Crystal record: Ga5Al3S8 (P3m1)

This crystal was built from Ga5Al3Se8 (P3m1; itself made from GaSe by substitution) by replacing Se by S.

How was it computed?
The geometry is from PBE+D3(BJ) (VASP, 450 eV cutoff) under symmetry constraints. Single-point runs followed with LDA+SOC (GPAW). Values from the machine-learned potential PET-MAD-S 1.6+D3(BJ) follow a separate relaxation.

Computing times, on virtual CPUs of a shared server
Method | k-points | One run
PBE+D3(BJ) (VASP) | 8×8×1 | not given
LDA+SOC (GPAW) | 8×8×1 | 3.9 min on 2 CPUs
r2SCAN (GPAW) | 8×8×1 | 5.7 min on 2 CPUs
PET-MAD-S 1.6+D3(BJ) | n/a | under 1 s on 1 CPU
One run is the wall time to compute the 16-atom cell from scratch, at fixed geometry with those k-points, plus any analysis of its bands, orbitals and charges, which differs between methods.

The formation energy's elemental references include the S8 molecule.

Where are the atoms?
The crystal is trigonal (P3m1). Its primitive cell in POSCAR format:
Ga5Al3S8
1.0
-3.5705 0 0
1.7853 -3.0922 0
0 0 30.9452
Al Ga S
3 5 8
Direct
0.3333 0.6667 0.2096
0.6667 0.3333 0.7102
0 0 0.4603
0 0 0.5409
0 0 0.0405
0.3333 0.6667 0.2902
0.6667 0.3333 0.7908
0 0 0.9614
0 0 0.6765
0.6667 0.3333 0.9262
0.6667 0.3333 0.0762
0 0 0.3262
0 0 0.1759
0.3333 0.6667 0.5768
0 0 0.8267
0.3333 0.6667 0.4266

What does the calculation predict?
Property | Method and value
Band gap (eV) | PBE+D3(BJ) gives 1.25, LDA+SOC gives 1.11
Formation energy (eV/atom) | PBE+D3(BJ) gives −0.804, PET-MAD-S 1.6+D3(BJ) gives −0.938
Volume per atom (Å³) | PBE+D3(BJ) gives 21.35, PET-MAD-S 1.6+D3(BJ) gives 21.46
Bulk modulus (GPa) | PET-MAD-S 1.6+D3(BJ) gives 38

In PBE+D3(BJ) the gap is indirect; the valence edge is mainly S p.

What is known of its stability?
At 0 K, PET-MAD-S 1.6+D3(BJ) finds a vibration that is very soft or unstable.